Relaxed structures: In3Ga2Te5

The amount of Sb in In3Ga2Te5 was varied, by putting it in place of one In atom (site 1 of 2) in cells of 30 and 20 atoms. In each cell the atoms and the lattice relaxed.

In3Ga2Te5 (C2/m), relaxed in r2SCAN (our DFT code):
{"group": "C2/m", "cell": {"a": 14.253, "b": 4.309, "c": 10.597, "beta": 119.42}, "sites": [["Ga", "4i", 0.1967, 0, 0.2976], ["In", "2c", 0, 0, 0.5], ["In", "4i", 0.0984, 0.5, 0.8925], ["Te", "2a", 0, 0, 0], ["Te", "4i", 0.1046, 0.5, 0.4024], ["Te", "4i", 0.2028, 0, 0.7986]]}

In3Ga2Te5 (C2/m), relaxed in PBEsol (our DFT code):
{"group": "C2/m", "cell": {"a": 14.064, "b": 4.264, "c": 10.47, "beta": 119.49}, "sites": [["Ga", "4i", 0.1958, 0, 0.2965], ["In", "2c", 0, 0, 0.5], ["In", "4i", 0.0985, 0.5, 0.8913], ["Te", "2a", 0, 0, 0], ["Te", "4i", 0.1074, 0.5, 0.4042], ["Te", "4i", 0.2052, 0, 0.7974]]}

In3Ga2Te5 (C2/m), relaxed in HSE06 (our DFT code):
{"group": "C2/m", "cell": {"a": 14.234, "b": 4.293, "c": 10.596, "beta": 119.35}, "sites": [["Ga", "4i", 0.1971, 0, 0.2975], ["In", "2c", 0, 0, 0.5], ["In", "4i", 0.0978, 0.5, 0.8921], ["Te", "2a", 0, 0, 0], ["Te", "4i", 0.1034, 0.5, 0.4019], ["Te", "4i", 0.2013, 0, 0.7995]]}

In3Ga2Te5 (C2/m), relaxed in LDA (CP2K):
{"group": "C2/m", "cell": {"a": 14.009, "b": 4.241, "c": 10.41, "beta": 119.48}, "sites": [["Ga", "4i", 0.1962, 0, 0.2969], ["In", "2c", 0, 0, 0.5], ["In", "4i", 0.0987, 0.5, 0.8922], ["Te", "2a", 0, 0, 0], ["Te", "4i", 0.1066, 0.5, 0.4035], ["Te", "4i", 0.2046, 0, 0.7975]]}

Sb substituting for In (site 1 of 2) in In3Ga2Te5 (C2/m), 11.1% Sb, relaxed in r2SCAN (our DFT code):
30
Lattice="7.1371 -6.48 0.011 7.1371 6.48 0.011 -5.1767 0 9.2379" pbc="T T T"
In 5.174 -4.328 0.997
Sb 5.185 0 1.021
In 5.174 4.328 0.997
Te 3.195 -2.17 1.881
Te 10.343 0 1.867
Te 3.195 2.17 1.881
Ga 8.41 -2.18 2.779
Ga 1.241 0 2.771
Ga 8.41 2.18 2.779
Te 6.531 -4.318 3.716
Te 6.563 0 3.736
Te 6.531 4.318 3.716
In 4.541 -2.169 4.646
In 11.67 0 4.635
In 4.541 2.169 4.646
Te 2.548 -4.316 5.529
Te 2.551 0 5.529
Te 2.548 4.316 5.529
Ga 0.699 -2.167 6.492
Ga 7.83 0 6.506
Ga 0.699 2.167 6.492
Te 5.904 -2.157 7.396
Te -1.241 0 7.358
Te 5.904 2.157 7.396
In 3.936 -4.328 8.254
In 3.929 0 8.257
In 3.936 4.328 8.254
Te 1.97 -2.177 9.233
Te 9.087 0 9.248
Te 1.97 2.177 9.233

Sb substituting for In (site 1 of 2) in In3Ga2Te5 (C2/m), 11.1% Sb, relaxed in PBEsol (our DFT code):
30
Lattice="7.0651 -6.3965 0.0155 7.0651 6.3965 0.0155 -5.1184 0 9.1041" pbc="T T T"
Te 14.124 0 0.039
In 5.113 -4.269 0.996
Sb 5.126 0 0.996
In 5.113 4.269 0.996
Te 3.123 -2.138 1.863
Te 10.198 0 1.861
Te 3.123 2.138 1.863
Ga 8.316 -2.138 2.736
Ga 1.235 0 2.721
Ga 8.316 2.138 2.736
Te 6.504 -4.262 3.687
Te 6.531 0 3.706
Te 6.504 4.262 3.687
In 4.5 -2.137 4.579
In 11.56 0 4.574
In 4.5 2.137 4.579
Te 2.497 -4.259 5.44
Te 2.498 0 5.442
Te 2.497 4.259 5.44
Ga 0.696 -2.142 6.402
Ga 7.766 0 6.43
Ga 0.696 2.142 6.402
Te -1.184 0 7.248
Te 5.886 -2.126 7.286
Te 5.886 2.126 7.286
In 3.906 -4.271 8.131
In 3.901 0 8.131
In 3.906 4.271 8.131
Te 1.955 -2.144 9.11
Te 1.955 2.144 9.11

Sb substituting for In (site 1 of 2) in In3Ga2Te5 (C2/m), 11.1% Sb, relaxed in HSE06 (our DFT code):
30
Lattice="7.1217 -6.4748 0.0103 7.1217 6.4748 0.0103 -5.1664 0 9.2311" pbc="T T T"
In 5.167 -4.326 0.998
Sb 5.182 0 1.036
In 5.167 4.326 0.998
Te 3.219 -2.163 1.874
Te 10.337 0 1.855
Te 3.219 2.163 1.874
Ga 8.397 -2.182 2.773
Ga 1.243 0 2.769
Ga 8.397 2.182 2.773
Te 6.499 -4.314 3.707
Te 6.523 0 3.718
Te 6.499 4.314 3.707
In 4.527 -2.174 4.647
In 11.645 0 4.635
In 4.527 2.174 4.647
Te 2.557 -4.315 5.525
Te 2.562 0 5.528
Te 2.557 4.315 5.525
Ga 0.69 -2.163 6.487
Ga 7.803 0 6.503
Ga 0.69 2.163 6.487
Te 5.869 -2.156 7.396
Te -1.25 0 7.359
Te 5.869 2.156 7.396
In 3.925 -4.327 8.247
In 3.925 4.327 8.247
In 3.914 0 8.251
Te 1.964 -2.175 9.225
Te 9.062 0 9.233
Te 1.964 2.175 9.225

Sb substituting for In (site 1 of 2) in In3Ga2Te5 (C2/m), 11.1% Sb, relaxed in LDA (CP2K):
30
Lattice="7.036 -6.3655 0.0147 7.036 6.3655 0.0147 -5.0983 0 9.0613" pbc="T T T"
Te 14.067 0 0.034
In 5.094 -4.247 0.984
Sb 5.105 0 0.987
In 5.094 4.247 0.984
Te 10.165 0 1.848
Te 3.11 -2.137 1.857
Te 3.11 2.137 1.857
Ga 8.28 -2.124 2.726
Ga 1.234 0 2.712
Ga 8.28 2.124 2.726
Te 6.468 -4.242 3.663
Te 6.496 0 3.693
Te 6.468 4.242 3.663
In 11.509 0 4.542
In 4.481 -2.13 4.556
In 4.481 2.13 4.556
Te 2.493 -4.241 5.421
Te 2.496 0 5.419
Te 2.493 4.241 5.421
Ga 0.695 -2.131 6.37
Ga 7.734 0 6.405
Ga 0.695 2.131 6.37
Te -1.192 0 7.203
Te 5.852 -2.116 7.251
Te 5.852 2.116 7.251
In 3.893 -4.255 8.098
In 3.883 0 8.097
In 3.893 4.255 8.098
Te 1.952 -2.139 9.064
Te 1.952 2.139 9.064

Sb substituting for In (site 1 of 2) in In3Ga2Te5 (C2/m), 16.7% Sb, relaxed in r2SCAN (our DFT code):
20
Lattice="-7.1153 -2.1655 0.0028 0.0032 -8.6722 -0.0032 1.9352 2.1708 9.2752" pbc="T T T"
Sb -1.957 -6.512 1.019
In -1.953 -2.168 0.993
Te -3.939 -8.688 1.869
Te -3.927 -4.315 1.884
Ga -5.866 -6.49 2.761
Ga -5.842 -2.175 2.786
Te -0.603 -6.515 3.739
Te -0.598 -2.145 3.713
In -2.595 -4.322 4.641
In -2.601 -0.007 4.658
Te -4.578 -6.499 5.539
Te -4.589 -2.16 5.533
Ga 0.683 -6.497 6.524
Ga 0.685 -2.168 6.506
Te -1.254 -4.334 7.398
Te -1.252 0.005 7.41
In -3.214 -6.5 8.266
In -3.213 -2.167 8.274
Te -5.164 -4.325 9.261
Te -5.177 -0.008 9.253

Sb substituting for In (site 1 of 2) in In3Ga2Te5 (C2/m), 16.7% Sb, relaxed in PBEsol (our DFT code):
20
Lattice="-7.0094 -2.1436 0.0095 0.0039 -8.5873 -0.0111 1.8949 2.1578 9.1543" pbc="T T T"
Sb -1.931 -6.445 0.989
In -1.936 -2.148 0.996
Te -3.917 -8.595 1.852
Te -3.912 -4.277 1.868
Ga -5.789 -6.429 2.722
Ga -5.777 -2.144 2.736
Te -0.561 -6.444 3.709
Te -0.564 -2.126 3.689
In -2.561 -4.283 4.573
In -2.566 0.001 4.598
Te -4.548 -6.43 5.454
Te -4.557 -2.137 5.454
Ga 0.673 -6.431 6.434
Ga 0.673 -2.137 6.424
Te -1.201 -4.283 7.293
Te -1.199 0.01 7.309
In -3.168 -6.431 8.149
In -3.167 -2.133 8.151
Te -5.114 0.006 9.148
Te -5.1 -4.275 9.154

Sb substituting for In (site 1 of 2) in In3Ga2Te5 (C2/m), 16.7% Sb, relaxed in HSE06 (our DFT code):
20
Lattice="-7.0939 -2.1621 0.0048 0.0019 -8.6545 0.0011 1.9284 2.162 9.2822" pbc="T T T"
Sb -1.952 -6.5 1.04
In -1.939 -2.164 0.997
Te -3.906 -8.672 1.866
Te -3.887 -4.312 1.878
Ga -5.846 -6.479 2.764
Ga -5.816 -2.175 2.785
Te -0.628 -6.507 3.732
Te -0.611 -2.138 3.71
In -2.587 -4.309 4.652
In -2.596 -0.012 4.666
Te -4.544 -6.487 5.55
Te -4.559 -2.157 5.538
Ga 0.674 -6.485 6.539
Ga 0.671 -2.168 6.515
Te -1.268 -4.332 7.422
Te -1.273 0.004 7.425
In -3.212 -6.489 8.271
In -3.212 -2.171 8.284
Te -5.152 -4.326 9.268
Te -5.161 -0.013 9.264

Sb substituting for In (site 1 of 2) in In3Ga2Te5 (C2/m), 16.7% Sb, relaxed in LDA (CP2K):
20
Lattice="-6.9893 -2.1325 0.0046 0.0034 -8.5411 -0.0109 1.8959 2.1461 9.1066" pbc="T T T"
Sb -1.924 -6.41 0.976
In -1.929 -2.135 0.982
Te -3.905 -8.557 1.843
Te -3.9 -4.246 1.856
Ga -5.767 -6.394 2.705
Ga -5.763 -2.132 2.726
Te -0.563 -6.408 3.693
Te -0.57 -2.116 3.664
In -2.555 -4.261 4.541
In -2.556 0.001 4.571
Te -4.523 -6.396 5.428
Te -4.532 -2.126 5.429
Ga 0.676 -6.395 6.401
Ga 0.675 -2.127 6.391
Te -1.205 -4.262 7.243
Te -1.198 0.011 7.269
In -3.155 -6.396 8.112
In -3.144 -2.123 8.108
Te -5.072 -4.245 9.098
Te -5.086 -0.002 9.093
